Relaxed structures: AgNO2

A uniaxial stress strained AgNO2 along [100]. Positive strain is tensile. The atoms and the rest of the lattice relaxed, so that the only stress is the imposed one.

AgNO2 (Imm2), relaxed in rev-vdW-DF2 (VASP):
{"group": "Imm2", "cell": {"a": 3.248, "b": 6.515, "c": 5.074}, "sites": [["Ag", "2a", 0, 0, 0.9548], ["N", "2a", 0, 0, 0.3916], ["O", "4d", 0, 0.1637, 0.5268]]}

AgNO2 (Imm2), relaxed in r2SCAN+D4 (VASP):
{"group": "Imm2", "cell": {"a": 3.2, "b": 6.301, "c": 5.123}, "sites": [["Ag", "2a", 0, 0, 0.9533], ["N", "2a", 0, 0, 0.3932], ["O", "4d", 0, 0.1681, 0.5268]]}

AgNO2 (Imm2), relaxed in LDA (CP2K):
{"group": "Imm2", "cell": {"a": 3.121, "b": 6.288, "c": 4.967}, "sites": [["Ag", "2a", 0, 0, 0.9547], ["N", "2a", 0, 0, 0.3902], ["O", "4d", 0, 0.1678, 0.5275]]}

AgNO2 (Imm2), -1.2% uniaxial strain along [100], relaxed in r2SCAN+D3(BJ) (our DFT code) (doubtful):
{"group": "Imm2", "cell": {"a": 3.164, "b": 6.395, "c": 5.119}, "sites": [["Ag", "2a", 0, 0, 0.9533], ["N", "2a", 0, 0, 0.3943], ["O", "4d", 0, 0.1647, 0.5262]]}

AgNO2 (Imm2), -1.2% uniaxial strain along [100], relaxed in rVV10 (our DFT code):
{"group": "Imm2", "cell": {"a": 3.23, "b": 6.5, "c": 5.165}, "sites": [["Ag", "2a", 0, 0, 0.954], ["N", "2a", 0, 0, 0.3934], ["O", "4d", 0, 0.1643, 0.5263]]}

AgNO2 (Imm2), -1.2% uniaxial strain along [100], relaxed in rev-vdW-DF2 (VASP):
{"group": "Imm2", "cell": {"a": 3.209, "b": 6.554, "c": 5.073}, "sites": [["Ag", "2a", 0, 0, 0.9547], ["N", "2a", 0, 0, 0.3917], ["O", "4d", 0, 0.1627, 0.5268]]}

AgNO2 (Imm2), -1.2% uniaxial strain along [100], relaxed in r2SCAN+D4 (VASP):
{"group": "Imm2", "cell": {"a": 3.161, "b": 6.337, "c": 5.123}, "sites": [["Ag", "2a", 0, 0, 0.9531], ["N", "2a", 0, 0, 0.3933], ["O", "4d", 0, 0.1671, 0.5268]]}

AgNO2 (Imm2), -1.2% uniaxial strain along [100], relaxed in LDA (CP2K):
{"group": "Imm2", "cell": {"a": 3.084, "b": 6.325, "c": 4.966}, "sites": [["Ag", "2a", 0, 0, 0.9546], ["N", "2a", 0, 0, 0.3903], ["O", "4d", 0, 0.1668, 0.5276]]}

AgNO2 (Imm2), +1.2% uniaxial strain along [100], relaxed in r2SCAN+D3(BJ) (our DFT code) (doubtful):
{"group": "Imm2", "cell": {"a": 3.241, "b": 6.322, "c": 5.121}, "sites": [["Ag", "2a", 0, 0, 0.9535], ["N", "2a", 0, 0, 0.3942], ["O", "4d", 0, 0.1666, 0.5261]]}

AgNO2 (Imm2), +1.2% uniaxial strain along [100], relaxed in rVV10 (our DFT code):
{"group": "Imm2", "cell": {"a": 3.308, "b": 6.418, "c": 5.167}, "sites": [["Ag", "2a", 0, 0, 0.9542], ["N", "2a", 0, 0, 0.3933], ["O", "4d", 0, 0.1665, 0.5262]]}

AgNO2 (Imm2), +1.2% uniaxial strain along [100], relaxed in rev-vdW-DF2 (VASP):
{"group": "Imm2", "cell": {"a": 3.287, "b": 6.477, "c": 5.075}, "sites": [["Ag", "2a", 0, 0, 0.9549], ["N", "2a", 0, 0, 0.3916], ["O", "4d", 0, 0.1647, 0.5267]]}

AgNO2 (Imm2), +1.2% uniaxial strain along [100], relaxed in r2SCAN+D4 (VASP):
{"group": "Imm2", "cell": {"a": 3.238, "b": 6.265, "c": 5.124}, "sites": [["Ag", "2a", 0, 0, 0.9534], ["N", "2a", 0, 0, 0.3932], ["O", "4d", 0, 0.1691, 0.5267]]}

AgNO2 (Imm2), +1.2% uniaxial strain along [100], relaxed in LDA (CP2K):
{"group": "Imm2", "cell": {"a": 3.158, "b": 6.248, "c": 4.967}, "sites": [["Ag", "2a", 0, 0, 0.9548], ["N", "2a", 0, 0, 0.3902], ["O", "4d", 0, 0.1689, 0.5275]]}

AgNO2 (Imm2), +2.4% uniaxial strain along [100], relaxed in r2SCAN+D3(BJ) (our DFT code) (doubtful):
{"group": "Imm2", "cell": {"a": 3.279, "b": 6.285, "c": 5.122}, "sites": [["Ag", "2a", 0, 0, 0.9536], ["N", "2a", 0, 0, 0.3942], ["O", "4d", 0, 0.1676, 0.5261]]}

AgNO2 (Imm2), +2.4% uniaxial strain along [100], relaxed in rVV10 (our DFT code):
{"group": "Imm2", "cell": {"a": 3.348, "b": 6.375, "c": 5.169}, "sites": [["Ag", "2a", 0, 0, 0.9543], ["N", "2a", 0, 0, 0.3933], ["O", "4d", 0, 0.1676, 0.5262]]}

AgNO2 (Imm2), +2.4% uniaxial strain along [100], relaxed in rev-vdW-DF2 (VASP):
{"group": "Imm2", "cell": {"a": 3.326, "b": 6.437, "c": 5.076}, "sites": [["Ag", "2a", 0, 0, 0.955], ["N", "2a", 0, 0, 0.3916], ["O", "4d", 0, 0.1657, 0.5267]]}

AgNO2 (Imm2), +2.4% uniaxial strain along [100], relaxed in r2SCAN+D4 (VASP):
{"group": "Imm2", "cell": {"a": 3.277, "b": 6.228, "c": 5.125}, "sites": [["Ag", "2a", 0, 0, 0.9535], ["N", "2a", 0, 0, 0.3932], ["O", "4d", 0, 0.1702, 0.5267]]}

AgNO2 (Imm2), +2.4% uniaxial strain along [100], relaxed in LDA (CP2K):
{"group": "Imm2", "cell": {"a": 3.196, "b": 6.209, "c": 4.968}, "sites": [["Ag", "2a", 0, 0, 0.955], ["N", "2a", 0, 0, 0.3901], ["O", "4d", 0, 0.17, 0.5275]]}

AgNO2 (Imm2), +2.4% uniaxial strain along [100], other dimensions held, relaxed in r2SCAN+D3(BJ) (our DFT code) (doubtful):
{"group": "Imm2", "cell": {"a": 3.279, "b": 6.358, "c": 5.12}, "sites": [["Ag", "2a", 0, 0, 0.9539], ["N", "2a", 0, 0, 0.3943], ["O", "4d", 0, 0.1657, 0.5259]]}

AgNO2 (Imm2), +2.4% uniaxial strain along [100], other dimensions held, relaxed in rVV10 (our DFT code):
{"group": "Imm2", "cell": {"a": 3.348, "b": 6.459, "c": 5.166}, "sites": [["Ag", "2a", 0, 0, 0.9545], ["N", "2a", 0, 0, 0.3934], ["O", "4d", 0, 0.1655, 0.5261]]}

AgNO2 (Imm2), +2.4% uniaxial strain along [100], other dimensions held, relaxed in rev-vdW-DF2 (VASP):
{"group": "Imm2", "cell": {"a": 3.326, "b": 6.514, "c": 5.074}, "sites": [["Ag", "2a", 0, 0, 0.9552], ["N", "2a", 0, 0, 0.3917], ["O", "4d", 0, 0.1638, 0.5266]]}

AgNO2 (Imm2), +2.4% uniaxial strain along [100], other dimensions held, relaxed in r2SCAN+D4 (VASP):
{"group": "Imm2", "cell": {"a": 3.277, "b": 6.302, "c": 5.123}, "sites": [["Ag", "2a", 0, 0, 0.9537], ["N", "2a", 0, 0, 0.3932], ["O", "4d", 0, 0.1682, 0.5265]]}

AgNO2 (Imm2), +2.4% uniaxial strain along [100], other dimensions held, relaxed in LDA (CP2K):
{"group": "Imm2", "cell": {"a": 3.196, "b": 6.286, "c": 4.967}, "sites": [["Ag", "2a", 0, 0, 0.9551], ["N", "2a", 0, 0, 0.3902], ["O", "4d", 0, 0.1679, 0.5273]]}
